BaAg2GeSe2Te2 (Fmm2)

BaAg2GeSe2Te2 was modelled from BaAg2SiSe2Te2 (Fmm2) by replacing Si by Ge.

We optimised the atoms and lattice with plane-wave HSE06 in VASP, keeping the symmetry. For comparison we relaxed it with r2SCAN (VASP), the machine-learned potential PET-OMAD-S and PBEsol (VASP).

Computing times, on virtual CPUs of a shared Intel Xeon server
Method | k-points | One run
HSE06 (VASP) | 3×3×3 | 6.5 min on 16 CPUs
PBEsol (VASP) | 6×6×6 | 5.2 min on 1 CPU
r2SCAN (VASP) | 6×6×6 | 3.8 min on 4 CPUs
mTASK (VASP) | 6×6×6 | 7.2 min on 2 CPUs
PET-OMAD-S | n/a | under 1 s on 1 CPU
One run is the wall time to compute the 8-atom cell from scratch, at fixed geometry with those k-points, plus any analysis of its bands, orbitals and charges, which differs between methods. Semilocal runs correct the energies, forces and stresses of HSE06 (VASP) for a coarse k-mesh, and a single run's time leaves them out.

Spin-orbit coupling is left out of the properties listed below, though the crystal holds Te. The HSE06 k-mesh is coarse, which can put its gap about 0.05 eV off. The density of states is a broadened average over interpolated bands, and can be 20% or more from the value at the Fermi level itself.

The crystal is orthorhombic (Fmm2). Its primitive cell in extended XYZ format, in Å:
8
Lattice="-4.3598 -5.3802 0 -4.3598 0 -5.1249 0 -5.3802 -5.1249" pbc="T T T"
Ge -2.465 -5.38 -5.125
Se -3.783 -5.38 -7.074
Se -3.783 -5.38 -3.176
Ag -4.413 -8.07 -7.687
Ag -0.053 -2.69 -2.562
Te -5.33 -8.658 -5.125
Te -5.33 -2.103 -5.125
Ba -6.683 -5.38 -5.125

At 0 K, PET-OMAD-S finds it unstable, with imaginary vibration at the zone centre (down to 41i cm⁻¹).

Property | HSE06 | r2SCAN | PET-OMAD-S | PBEsol
Band gap (eV) | 0.95 | 0.37 | n/a | 0.00
Formation energy (eV/atom) | −0.740 | −0.717 | −0.556 | −0.568
Volume per atom (Å³) | 30.05 | 29.85 | 28.52 | 28.43
Density of states at E_F (states/eV per atom) | n/a | n/a | n/a | 0.03